Trigonal Li4RuCo3O8 from first principles

The starting structure is that of Li4BiNi3O8 (R-3m), with Ni replaced by Co, and Bi replaced by Ru.

Method
VASP relaxed the atoms and the lattice in PBE+U, with PBE PAW potentials (Li_sv, O, Co, Ru_pv), a 520 eV cutoff, Gaussian smearing of 0.05 eV, U = 3.32 eV on Co d and 5×5×5 k-points along the computed cell's own vectors. r2SCAN was run once at that geometry, with no U, from the same starting spins. The spins are collinear and spin–orbit coupling is left out, so no moment has an orbital part. An atom's moment is the part within a sphere round it, so the atoms' moments needn't add up to the cell's. In a test, such moments on V to Ni lay typically 0.2 to 0.4 μB from measured ordered moments. In a test, a search of spin orders like the one below ended with antiparallel spins for three in four known antiferromagnets, and with parallel ones for seven in eight ferromagnets.

Computing times, on virtual CPUs of a shared Intel Xeon server
Method | k-points | Work | Runs | Total CPU time
PBE+U (VASP) | 5×5×5 | 1 cell of 16 atoms, relaxed | 17 | 7.8 h
r2SCAN (VASP) | 5×5×5 | 1 cell of 16 atoms, fixed geometry | 1 | 41 min
A total includes any relaxation, mostly from another method's geometry, and further runs for band edges, spin states, other properties or references, whose cells and meshes can differ.

A machine-learned potential finds that the relaxed structure, once disturbed, distorts and gains about 10 meV per atom or more. In a metal, r2SCAN tends to overstate moments. The PBE+U formation energy is against the pure elements, each relaxed by the same method but with no U on Co. It includes the fitted corrections of Wang et al. (2021) that the Materials Project uses: −0.687 eV for each O and −1.638 eV for each Co. In a test on known compounds, such values lay typically 0.05 eV per atom from measured enthalpies, and over 0.18 in one case of ten. It doesn't show whether the crystal is stable against other compounds.

Structure
The crystal is trigonal (R-3m). Its 16-atom cell in fractional coordinates:
a, b, c = 5.946, 5.946, 5.946 Å; α, β, γ = 59.85°, 59.85°, 59.85°
Li 0 0.5 0
Li 0 0 0.5
Li 0.5 0 0
Li 0.5 0.5 0.5
O 0.2366 0.766 0.2366
O 0.2366 0.2366 0.766
O 0.766 0.2366 0.2366
O 0.7373 0.7373 0.7373
O 0.2627 0.2627 0.2627
O 0.234 0.7634 0.7634
O 0.7634 0.7634 0.234
O 0.7634 0.234 0.7634
Co 0 0.5 0.5
Co 0.5 0.5 0
Co 0.5 0 0.5
Ru 0 0 0

Spin moments in μB, in the same order of atoms:
PBE+U: 0.01 0.01 0.01 0.00 0.16 0.16 0.16 0.04 0.04 0.16 0.16 0.16 2.64 2.64 2.64 1.78
r2SCAN: 0.00 0.00 0.00 0.00 0.24 0.24 0.24 0.34 0.34 0.24 0.24 0.24 2.86 2.86 2.86 1.94

Results
Property | Method and value
Net spin moment of the 16-atom cell | PBE+U gives 11.00 μB, r2SCAN gives 12.98 μB
Formation energy | PBE+U gives −1.724 eV/atom
Volume | PBE+U gives 9.26 Å³ per atom

In PBE+U the state given has parallel spins, and no gap or one of under 0.1 eV. Its spins started with sizes of 4 μB on Co and 2 μB on Ru. The crystal was first relaxed from a start with parallel spins, and two other patterns of signs were then tried at that geometry. The first state is the one given. The nearest other had antiparallel spins that don't cancel, with a net moment of 0.39 μB for this cell, and lay 40 meV per atom of Co or Ru above it. An order that wasn't tried may lie lower. The same was done from low starting moments on Co, which ended 22 meV per atom higher, with up to 0.1 μB on Co. The relaxation kept the symmetry of the atoms and their starting spins. Any distortions of under 0.02 Å were then averaged out. r2SCAN reached another spin state than PBE+U did.